Relaxed structures: ZrSnSe4

In a sheet of ZrSnSe4, every Se atom was replaced by S or Te. Each began in the structure of ZrSnSe4, and the atoms and the in-plane lattice relaxed within its symmetry.

A sheet of ZrSnS4, held on the lattice of ZrSnSe4, relaxed in PBE (Quantum ESPRESSO):
6
Lattice="6.7658 0 0 0 3.7907 0 0 0 16.196" pbc="T T F"
S 2.28 0 6.693
S 5.684 1.895 6.708
Zr 0 0 8.098
Sn 3.383 1.895 8.098
S 4.486 0 9.503
S 1.081 1.895 9.488
